Monoclinic Ta4OsRu3 from first principles

This crystal was derived from VRu (P4/mmm) by relaxing it anew from a structure of space group Imma, then replacing V by Ta, then replacing 25% of the Ru by Os in an ordered pattern.

r2SCAN: meta-GGA DFT (VASP), gave the structure
PBEsol: plane-wave DFT (VASP), relaxed for itself
PET-MAD-S 1.6: machine-learned potential, relaxed for itself

Computing times, on virtual CPUs of a shared Intel Xeon server
Method | k-points | One run
r2SCAN (VASP) | 8×8×7 | not given
r2SCAN (GPAW) | 8×8×7 | 12 min on 8 CPUs
PBEsol (VASP) | 8×8×7 | not given
rMS-RPBEl (VASP) | 8×8×7 | not given
PET-MAD-S 1.6 | n/a | under 1 s on 1 CPU
One run is the wall time to compute the 8-atom cell from scratch, at fixed geometry with those k-points, plus any analysis of its bands, orbitals and charges, which differs between methods.

The density of states is a broadened average over interpolated bands, and can be 20% or more from the value at the Fermi level itself.

The crystal is monoclinic (C2). Its primitive cell in fractional coordinates:
a, b, c = 5.355, 5.355, 5.412 Å; α, β, γ = 99.48°, 80.52°, 60.67°
Ta 0.5007 0.2507 0.625
Ta 0.0008 0.7508 0.125
Ta 0.9977 0.2498 0.8755
Ta 0.4998 0.7477 0.3745
Os 0.5124 0.2624 0.125
Ru 0.0136 0.7636 0.625
Ru 0.9897 0.2353 0.3763
Ru 0.4853 0.7397 0.8737

Property | Method and value
Formation energy (eV/atom) | r2SCAN gives −0.273, PBEsol gives −0.198, PET-MAD-S 1.6 gives −0.326
Volume per atom (Å³) | r2SCAN gives 15.99, PBEsol gives 15.68, PET-MAD-S 1.6 gives 15.91
Bulk modulus (GPa) | PET-MAD-S 1.6 gives 210
Density of states within 0.4 eV of E_F (states/eV per atom) | r2SCAN gives 0.63, PBEsol gives 0.72

It has no band gap in r2SCAN, and the states at the Fermi level are mainly Ru d and Ta d.

At 0 K, PET-MAD-S 1.6 finds no imaginary vibration in a supercell of 64 atoms. Its r2SCAN energy of mixing from TaRu and TaOs in the Imma structure is −4 meV/atom.